Relaxed structures: Nb2PtAl3

Films of Nb2PtAl3 with (10-10) faces were cut to different thicknesses. Each has the bulk's composition, and bare surfaces. Indices refer to the conventional cell of the ordered crystal (P63/mmc). The in-plane lattice was held at the bulk's, and all atoms relaxed.

The (10-10) surface of Nb2PtAl3 (P63/mmc), 4.5 Å film, relaxed in r2SCAN:
12
Lattice="5.2001 0 0 0 7.9915 0 0 0 16.0704" pbc="T T F"
Al 2.6 1.998 6.461
Nb 0 0.571 6.848
Nb 0 3.425 6.848
Al 1.255 5.994 7.138
Al 3.945 5.994 7.138
Pt 2.6 0 8.035
Pt 2.6 3.996 8.035
Al 1.255 1.998 8.932
Al 3.945 1.998 8.932
Nb 0 4.567 9.222
Nb 0 7.421 9.222
Al 2.6 5.994 9.61

The (10-10) surface of Nb2PtAl3 (P63/mmc), 4.5 Å film, relaxed in PBEsol:
12
Lattice="5.1803 0 0 0 7.9518 0 0 0 16.0704" pbc="T T F"
Al 2.59 1.988 6.468
Nb 0 0.608 6.889
Nb 0 3.368 6.889
Al 1.254 5.964 7.062
Al 3.926 5.964 7.062
Pt 2.59 0 8.035
Pt 2.59 3.976 8.035
Al 1.254 1.988 9.009
Al 3.926 1.988 9.009
Nb 0 4.584 9.181
Nb 0 7.344 9.181
Al 2.59 5.964 9.602

The (10-10) surface of Nb2PtAl3 (P63/mmc), 9.0 Å film, relaxed in r2SCAN:
24
Lattice="5.2001 0 0 0 7.9915 0 0 0 20.5549" pbc="T T F"
Al 2.6 1.998 6.404
Nb 0 0.62 6.862
Nb 0 3.376 6.862
Al 1.214 5.994 7.214
Al 3.987 5.994 7.214
Pt 2.6 4.023 7.895
Pt 2.6 7.964 7.895
Al 1.302 1.998 8.868
Al 3.898 1.998 8.868
Nb 0 4.542 9.535
Al 2.6 5.994 9.49
Nb 0 7.446 9.535
Nb 2.6 0.546 11.02
Nb 2.6 3.45 11.02
Al 0 1.998 11.065
Al 1.298 5.994 11.687
Al 3.902 5.994 11.687
Pt 0 0.027 12.66
Pt 0 3.969 12.66
Al 1.387 1.998 13.341
Al 3.814 1.998 13.341
Nb 2.6 4.616 13.693
Nb 2.6 7.371 13.693
Al 0 5.994 14.151

The (10-10) surface of Nb2PtAl3 (P63/mmc), 9.0 Å film, relaxed in PBEsol:
24
Lattice="5.1803 0 0 0 7.9518 0 0 0 20.5549" pbc="T T F"
Al 2.59 1.988 6.392
Nb 0 0.636 6.89
Nb 0 3.34 6.89
Al 1.212 5.964 7.195
Al 3.969 5.964 7.195
Pt 2.59 3.999 7.919
Pt 2.59 7.928 7.919
Al 1.297 1.988 8.881
Al 3.883 1.988 8.881
Nb 0 4.526 9.536
Al 2.59 5.964 9.488
Nb 0 7.402 9.536
Nb 2.59 0.55 11.019
Nb 2.59 3.426 11.019
Al 0 1.988 11.067
Al 1.293 5.964 11.674
Al 3.887 5.964 11.674
Pt 0 0.024 12.636
Pt 0 3.952 12.636
Al 1.379 1.988 13.36
Al 3.802 1.988 13.36
Nb 2.59 4.612 13.665
Nb 2.59 7.316 13.665
Al 0 5.964 14.163

The (10-10) surface of Nb2PtAl3 (P63/mmc), 13.5 Å film, relaxed in r2SCAN:
36
Lattice="5.2001 0 0 0 7.9915 0 0 0 25.0393" pbc="T T F"
Al 2.6 1.998 6.393
Nb 0 0.617 6.838
Nb 0 3.379 6.838
Al 1.213 5.994 7.214
Al 3.987 5.994 7.214
Pt 2.6 4.023 7.892
Pt 2.6 7.964 7.892
Al 1.299 1.998 8.843
Al 3.901 1.998 8.843
Nb 0 4.533 9.525
Al 2.6 5.994 9.507
Nb 0 7.455 9.525
Nb 2.6 0.588 11.018
Al 0 1.998 11.011
Nb 2.6 3.408 11.018
Al 1.334 5.994 11.73
Al 3.866 5.994 11.73
Pt 0 0 12.52
Pt 0 3.996 12.52
Al 1.334 1.998 13.309
Al 3.866 1.998 13.309
Nb 2.6 4.584 14.021
Al 0 5.994 14.028
Nb 2.6 7.403 14.021
Nb 0 0.537 15.514
Al 2.6 1.998 15.532
Nb 0 3.459 15.514
Al 1.299 5.994 16.196
Al 3.901 5.994 16.196
Pt 2.6 0.027 17.147
Pt 2.6 3.968 17.147
Al 1.213 1.998 17.825
Al 3.987 1.998 17.825
Nb 0 4.613 18.201
Nb 0 7.374 18.201
Al 2.6 5.994 18.646

The (10-10) surface of Nb2PtAl3 (P63/mmc), 13.5 Å film, relaxed in PBEsol:
36
Lattice="5.1803 0 0 0 7.9518 0 0 0 25.0393" pbc="T T F"
Al 2.59 1.988 6.393
Nb 0 0.627 6.873
Nb 0 3.349 6.873
Al 1.21 5.964 7.209
Al 3.97 5.964 7.209
Pt 2.59 4.001 7.925
Pt 2.59 7.927 7.925
Al 1.295 1.988 8.86
Al 3.885 1.988 8.86
Nb 0 4.516 9.536
Al 2.59 5.964 9.517
Nb 0 7.412 9.536
Nb 2.59 0.587 11.027
Al 0 1.988 11.015
Nb 2.59 3.389 11.027
Al 1.331 5.964 11.73
Al 3.849 5.964 11.73
Pt 0 0 12.52
Pt 0 3.976 12.52
Al 1.331 1.988 13.309
Al 3.849 1.988 13.309
Nb 2.59 4.563 14.013
Al 0 5.964 14.025
Nb 2.59 7.365 14.013
Nb 0 0.54 15.503
Al 2.59 1.988 15.522
Nb 0 3.436 15.503
Al 1.295 5.964 16.179
Al 3.885 5.964 16.179
Pt 2.59 0.025 17.114
Pt 2.59 3.951 17.114
Al 1.21 1.988 17.83
Al 3.97 1.988 17.83
Nb 0 4.603 18.166
Nb 0 7.325 18.166
Al 2.59 5.964 18.647
